Relaxed structures: NbMo3Se6Te2

In NbMo3Se6Te2, every Nb atom was replaced by Ti or Ta. Each began in the structure of NbMo3Se6Te2, and the atoms and the lattice relaxed within its symmetry.

NbMo3Se6Te2 (Cm), relaxed in rev-vdW-DF2 (VASP):
{"group": "Cm", "cell": {"a": 27.546, "b": 3.35, "c": 5.876, "beta": 102.05}, "sites": [["Mo", "2a", 0.1248, 0.5, 0.2841], ["Mo", "2a", 0.3756, 0.5, 0.2106], ["Mo", "2a", 0.3757, 0, 0.7092], ["Nb", "2a", 0.1235, 0, 0.794], ["Se", "2a", 0.0611, 0.5, 0.8968], ["Se", "2a", 0.185, 0, 0.5143], ["Se", "2a", 0.3141, 0.5, 0.4832], ["Se", "2a", 0.3144, 0, 0.9813], ["Se", "2a", 0.4368, 0, 0.1016], ["Se", "2a", 0.4372, 0.5, 0.6034], ["Te", "2a", 0.0531, 0, 0.3846], ["Te", "2a", 0.1986, 0.5, 0.0368]]}

TiMo3Se6Te2 (Cm), relaxed in rev-vdW-DF2 (VASP):
{"group": "Cm", "cell": {"a": 27.497, "b": 3.338, "c": 5.899, "beta": 102.14}, "sites": [["Mo", "2a", 0.1247, 0.5, 0.2833], ["Mo", "2a", 0.3758, 0.5, 0.2104], ["Mo", "2a", 0.3758, 0, 0.7089], ["Se", "2a", 0.0621, 0.5, 0.8916], ["Se", "2a", 0.1833, 0, 0.5195], ["Se", "2a", 0.3141, 0.5, 0.4821], ["Se", "2a", 0.3145, 0, 0.9806], ["Se", "2a", 0.4371, 0, 0.1011], ["Se", "2a", 0.4375, 0.5, 0.6031], ["Te", "2a", 0.054, 0, 0.3845], ["Te", "2a", 0.1985, 0.5, 0.0347], ["Ti", "2a", 0.1226, 0, 0.8002]]}

TaMo3Se6Te2 (Cm), relaxed in rev-vdW-DF2 (VASP) (doubtful: two programs disagree under rev-vdW-DF2):
{"group": "Cm", "cell": {"a": 27.552, "b": 3.349, "c": 5.883, "beta": 102.06}, "sites": [["Mo", "2a", 0.125, 0.5, 0.2883], ["Mo", "2a", 0.3755, 0.5, 0.2099], ["Mo", "2a", 0.3756, 0, 0.7086], ["Se", "2a", 0.0617, 0.5, 0.8979], ["Se", "2a", 0.1855, 0, 0.5161], ["Se", "2a", 0.314, 0.5, 0.4825], ["Se", "2a", 0.3143, 0, 0.9807], ["Se", "2a", 0.4367, 0, 0.1008], ["Se", "2a", 0.4371, 0.5, 0.6028], ["Ta", "2a", 0.1236, 0, 0.7911], ["Te", "2a", 0.0529, 0, 0.3841], ["Te", "2a", 0.1983, 0.5, 0.0372]]}
